Computed properties of AgAu3TeSe (Cm)

This crystal was derived from Ag4SSe (P1) by replacing S by Te, then replacing 75% of the Ag by Au in an ordered pattern.

How was it computed?
Structure relaxed by r2SCAN+D3(BJ) in our DFT code. Also run on that structure: the hybrid HSE06+D3(BJ) (VASP) and the hybrid M06-SX (VASP). Relaxed separately: rVV10 (our DFT code).

Computing times, on virtual CPUs of a shared AMD EPYC server
Method | k-points | One run
r2SCAN+D3(BJ) (our DFT code) | 8×6×6 | 2.3 min on 1 CPU
rVV10 (our DFT code) | 8×6×6 | 1.8 min on 1 CPU
r2SCAN+rVV10 (VASP) | 8×6×6 | not given
HSE06+D3(BJ) (VASP) | 8×6×6 | not given
M06-SX (VASP) | 8×6×6 | not given
One run is the wall time to compute the 6-atom cell from scratch, at fixed geometry with those k-points, plus any analysis of its bands, orbitals and charges, which differs between methods. HSE06+D3(BJ) (VASP) takes its exact exchange from every second k-point along each axis. M06-SX (VASP) takes its exact exchange from every second k-point along each axis.

Spin-orbit coupling is left out of the properties listed below, though the crystal holds Te. M06-SX is a screened hybrid meta-GGA of the Minnesota family, meant for both molecules and solids.

Where are the atoms?
The crystal is monoclinic (Cm). Its primitive cell in JSON:
{"lattice_angstrom": [[4.6248, -0.3697, 0.0855], [0.8757, 5.6758, 0.1451], [0.3271, 0.106, 5.7345]], "species": ["Te", "Se", "Au", "Au", "Au", "Ag"], "fractional": [[0.3664, 0.759, 0.2677], [0.6518, 0.279, 0.7877], [0.994, 0.0228, 0.0246], [0.987, 0.02, 0.5287], [0.994, 0.5159, 0.5314], [0.9919, 0.5192, 0.0279]]}

What is known of its stability?
At 0 K, r2SCAN+D3(BJ) finds no imaginary vibration at the zone centre. Its r2SCAN+D3(BJ) energy of mixing from Ag4TeSe and Au4TeSe in the P4mm structure is −20 meV/atom.

What does the calculation predict?
Property | Method and value
Band gap (eV) | r2SCAN+D3(BJ) gives 0.20, HSE06+D3(BJ) gives 0.54, rVV10 gives 0.15, M06-SX gives 0.52
Formation energy (eV/atom) | r2SCAN+D3(BJ) gives −0.008, rVV10 gives 0.015
Volume per atom (Å³) | r2SCAN+D3(BJ) gives 25.36, rVV10 gives 26.57
Bulk modulus (GPa) | rVV10 gives 29
Shear modulus (GPa) | rVV10 gives 11